Computed properties of Tl2GeSeTe (P21/m)

Tl2GeSeTe was built from K2SnSeTe (P21/m) by replacing Sn by Ge, then replacing K by Rb, then replacing Rb by Tl.

Method
r2SCAN: meta-GGA DFT (our DFT code), gave the structure
HSE06: hybrid DFT (VASP), at the r2SCAN geometry
PBEsol: plane-wave DFT (our DFT code), relaxed for itself

Computing times, on virtual CPUs of a shared Intel Xeon server
Method | k-points | One run
r2SCAN (our DFT code) | 3×6×3 | 2 min on 1 CPU
PBEsol (our DFT code) | 3×6×3 | 81 s on 1 CPU
LAK (VASP) | 3×6×3 | not given
SCAN+rVV10 (VASP) | 3×6×3 | not given
revM06 (VASP) | 2×3×2 | not given
HSE06 (VASP) | 2×3×2 | not given
One run is the wall time to compute the 10-atom cell from scratch, at fixed geometry with those k-points, plus any analysis of its bands, orbitals and charges, which differs between methods.

An atom moved by 0.9 Å as the cell relaxed, so its bonds may not be those that it was built with. The cell's proportions changed by 27% as it relaxed. Spin-orbit coupling is left out of the properties listed below, though the crystal holds Te and Tl.

Structure
The crystal is monoclinic (P21/m). Its primitive cell in extended XYZ format, in Å:
10
Lattice="8.8279 0 -0.7368 0 4.2309 0 -2.7501 0 8.7329" pbc="T T T"
Tl 0.094 3.173 2.544
Tl 5.984 1.058 5.452
Tl -0.046 3.173 7.101
Tl 6.124 1.058 0.895
Se 5.774 3.173 3.245
Se 0.304 1.058 4.751
Ge 3.35 3.173 2.986
Ge 2.728 1.058 5.01
Te 3.142 3.173 6.85
Te 2.935 1.058 1.146

Properties
Property | Method and value
Band gap (eV) | r2SCAN gives 0.69, HSE06 gives 0.89, PBEsol gives 0.32
Formation energy (eV/atom) | r2SCAN gives −0.300, PBEsol gives −0.223
Volume per atom (Å³) | r2SCAN gives 31.76, PBEsol gives 29.04
Bulk modulus (GPa) | PBEsol gives 20

In r2SCAN the gap is indirect; the valence edge is mainly Te p, Tl s and Se p. revM06 typically makes a semiconductor's gap 1.3 eV too wide. The hybrid revM06 in the program VASP disagrees on the band gap, giving 2.17 eV. The machine-learned potential SevenNet-0 has no result, as it relaxes the crystal to another structure.

Stability
At 0 K, r2SCAN finds no imaginary vibration at the zone centre.